Relaxed structures: Cd2In3AlO8

In Cd2In3AlO8, every Al atom was replaced by Sc or Ga. Each began in the structure of Cd2In3AlO8, and the atoms and the lattice relaxed within its symmetry.

Cd2In3ScO8 (R-3m), held on the lattice of Cd2In3AlO8, relaxed in PBEsol (VASP):
{"group": "R-3m", "cell": {"a": 6.425, "c": 15.308}, "sites": [["Cd", "6c", 0, 0, 0.3789], ["In", "9d", 0, 0.5, 0.5], ["O", "6c", 0, 0, 0.2379], ["O", "18h", 0.0372, 0.5186, 0.7515], ["Sc", "3a", 0, 0, 0]]}
